Relaxed structures: BaCuSi2P3

In BaCuSi2P3, every Cu atom was replaced by Ag or Au. Each began in the structure of BaCuSi2P3, and the atoms and the lattice relaxed within its symmetry.

BaCuSi2P3 (P21/m), relaxed in AM05 (VASP):
{"group": "P2_1/m", "cell": {"a": 4.459, "b": 10.102, "c": 6.882, "beta": 108.8}, "sites": [["Ba", "2e", 0.2313, 0.75, 0.002], ["Cu", "2e", 0.4425, 0.75, 0.5802], ["P", "2e", 0.0762, 0.25, 0.6385], ["P", "4f", 0.3729, 0.0541, 0.24], ["Si", "4f", 0.2344, 0.0599, 0.5301]]}

BaAgSi2P3 (P21/m), relaxed in PBEsol (our DFT code):
{"group": "P2_1/m", "cell": {"a": 4.626, "b": 10.367, "c": 6.826, "beta": 109.6}, "sites": [["Ag", "2e", 0.4162, 0.75, 0.5945], ["Ba", "2e", 0.1947, 0.75, 0.0081], ["P", "2e", 0.1215, 0.25, 0.6413], ["P", "4f", 0.3645, 0.041, 0.2325], ["Si", "4f", 0.2323, 0.0559, 0.5259]]}

BaAuSi2P3 (P21/m), relaxed in PBEsol (our DFT code):
{"group": "P2_1/m", "cell": {"a": 4.676, "b": 10.376, "c": 6.836, "beta": 107.99}, "sites": [["Au", "2e", 0.2353, 0.75, 0.6386], ["Ba", "2e", 0.1568, 0.25, 0.9753], ["P", "2e", 0.4845, 0.75, 0.3728], ["P", "4f", 0.1191, 0.5413, 0.7617], ["Si", "4f", 0.2935, 0.0569, 0.5232]]}

BaAuSi2P3 (P21/m), relaxed in AM05 (VASP):
{"group": "P2_1/m", "cell": {"a": 4.673, "b": 10.375, "c": 6.889, "beta": 107.62}, "sites": [["Au", "2e", 0.2359, 0.75, 0.6379], ["Ba", "2e", 0.1544, 0.25, 0.9736], ["P", "2e", 0.4859, 0.75, 0.3742], ["P", "4f", 0.1165, 0.5418, 0.7584], ["Si", "4f", 0.2928, 0.0569, 0.5229]]}

BaAgSi2P3 (P21/m), held on the lattice of BaCuSi2P3, relaxed in r2SCAN (our DFT code):
{"group": "P2_1/m", "cell": {"a": 4.557, "b": 10.196, "c": 6.96, "beta": 108.98}, "sites": [["Ag", "2e", 0.1905, 0.75, 0.5983], ["Ba", "2e", 0.1879, 0.25, 0.9916], ["P", "2e", 0.479, 0.75, 0.3545], ["P", "4f", 0.1215, 0.5397, 0.7613], ["Si", "4f", 0.2945, 0.0566, 0.5273]]}

BaAgSi2P3 (P21/m), held on the lattice of BaCuSi2P3, relaxed in PBEsol (our DFT code):
{"group": "P2_1/m", "cell": {"a": 4.46, "b": 10.092, "c": 6.841, "beta": 109.0}, "sites": [["Ag", "2e", 0.1574, 0.75, 0.5858], ["Ba", "2e", 0.208, 0.25, 0.9997], ["P", "2e", 0.4597, 0.75, 0.3463], ["P", "4f", 0.1244, 0.5405, 0.7705], ["Si", "4f", 0.295, 0.0573, 0.5305]]}
